Computed properties of Zn3GeO4 (Cm)

Zn3GeO4 was derived from Sn3GeO4 (Cm; itself made from SnO by substitution) by replacing Sn by Zn.

Structure relaxed by rev-vdW-DF2 in the program VASP.

Computing times, on virtual CPUs of a shared server
Method | k-points | One run
rev-vdW-DF2 (VASP) | 7×7×3 | 2.3 min on 1 CPU
revTPSS (VASP) | 7×7×3 | 6.3 min on 2 CPUs
One run is the wall time to compute the 8-atom cell from scratch, at fixed geometry with those k-points, plus any analysis of its bands, orbitals and charges, which differs between methods.

An atom moved by 1.3 Å as the cell relaxed, so its bonds may not be those that it was built with. The cell's proportions changed by 52% as it relaxed. A machine-learned potential finds that this structure, once disturbed, distorts and gains at least 152 meV per atom.

The crystal is monoclinic (Cm). Its primitive cell in POSCAR format:
Zn3GeO4
1.0
0.2514 -2.7376 -2.7967
0.2514 2.7376 -2.7967
6.9242 0 -0.9153
O Ge Zn
4 1 3
Direct
0.6071 0.0861 0.1985
0.413 0.9394 0.7884
0.9394 0.413 0.7884
0.0861 0.6071 0.1985
0.396 0.396 0.6633
0.8657 0.8657 0.8969
0.1241 0.1241 0.1619
0.5686 0.5686 0.3041

Formation energy (eV/atom): rev-vdW-DF2 gives −1.234
Volume per atom (Å³): rev-vdW-DF2 gives 13.10

It has no band gap in rev-vdW-DF2.